Relaxed structures: V6GeSi

In V6GeSi, every Si atom was replaced by Al or Ga. Each began in the structure of V6GeSi, and the atoms and the lattice relaxed within its symmetry.

V6GeSi (Pm-3), relaxed in PBEsol (GPAW):
{"group": "Pm-3", "cell": {"a": 4.69}, "sites": [["Ge", "1b", 0.5, 0.5, 0.5], ["Si", "1a", 0, 0, 0], ["V", "6g", 0, 0.2435, 0.5]]}

V6GeSi (Pm-3), relaxed in LAK (VASP):
{"group": "Pm-3", "cell": {"a": 4.766}, "sites": [["Ge", "1b", 0.5, 0.5, 0.5], ["Si", "1a", 0, 0, 0], ["V", "6g", 0, 0.2479, 0.5]]}

V6GeAl (Pm-3), spin-polarized, relaxed in PBEsol (GPAW):
{"group": "Pm-3", "cell": {"a": 4.741}, "sites": [["Al", "1a", 0, 0, 0], ["Ge", "1b", 0.5, 0.5, 0.5], ["V", "6g", 0, 0.2516, 0.5]]}

V6GeGa (Pm-3), spin-polarized, relaxed in PBEsol (GPAW):
{"group": "Pm-3", "cell": {"a": 4.73}, "sites": [["Ga", "1a", 0, 0, 0], ["Ge", "1b", 0.5, 0.5, 0.5], ["V", "6g", 0, 0.2529, 0.5]]}

V6GeGa (Pm-3), spin-polarized, relaxed in LAK (VASP) (doubtful):
{"group": "Pm-3", "cell": {"a": 4.81}, "sites": [["Ga", "1a", 0, 0, 0], ["Ge", "1b", 0.5, 0.5, 0.5], ["V", "6g", 0, 0.2503, 0.5]]}
